ZrTi3B2 (Cm)

ZrTi3B2 was derived from Zr2B (C2/m) by replacing 75% of the Zr by Ti in an ordered pattern.

Our DFT code relaxed the cell in r2SCAN, with our DFT code's soft PAW datasets, plane waves to 500 eV, Gaussian smearing of 0.1 eV. A copy was also relaxed with the hybrid HISS (our DFT code), PBEsol (our DFT code) and the machine-learned potential SevenNet-l3i5.

Computing times, on virtual CPUs of a shared AMD EPYC server
Method | k-points | One run
r2SCAN (our DFT code) | 12×8×12 | 2.4 min on 1 CPU
PBEsol (our DFT code) | 12×8×12 | 78 s on 1 CPU
rSCAN (VASP) | 12×8×12 | not given
mBEEF (VASP) | 12×8×12 | not given
HISS (our DFT code) | 10×7×10 | 91 s on 6 CPUs
SevenNet-l3i5 | n/a | under 1 s on 1 CPU
One run is the wall time to compute the 6-atom cell from scratch, at fixed geometry with those k-points, plus any analysis of its bands, orbitals and charges, which differs between methods.

HISS tends to make a metal's bands too wide and its moments too large, so a GGA is often nearer to measurement. HISS is a doubly range-separated hybrid on PBE, with exact exchange only at middle range. The density of states is a broadened average over interpolated bands, and can be 20% or more from the value at the Fermi level itself.

The crystal is monoclinic (Cm). Its primitive cell in fractional coordinates:
a, b, c = 3.103, 4.757, 6.021 Å; α, β, γ = 101.35°, 104.94°, 90°
B 0.2682 0.5922 0.5365
B 0.7356 0.392 0.4713
Ti 0.0771 0.2934 0.1542
Ti 0.9178 0.711 0.8356
Ti 0.3513 0.1764 0.7027
Zr 0.6499 0.8351 0.2998

At 0 K, PBEsol finds no imaginary vibration at the zone centre. Its r2SCAN energy of mixing from Zr2B and Ti2B in the C2/m structure is +44 meV/atom.

Property | r2SCAN | HISS | PBEsol | SevenNet-l3i5
Formation energy (eV/atom) | −0.509 | n/a | −0.501 | −0.481
Volume per atom (Å³) | 14.01 | 13.82 | 13.63 | 14.03
Bulk modulus (GPa) | 148 | n/a | 149 | 141
Density of states within 0.4 eV of E_F (states/eV per atom) | 0.77 | 0.45 | 0.85 | n/a
Shear modulus (GPa) | 96 | n/a | 89 | 59
Debye temperature from elasticity (K) | 594 | n/a | 573 | 471

It has no band gap in r2SCAN, and the states at the Fermi level are mainly Ti d. It has none in HISS either.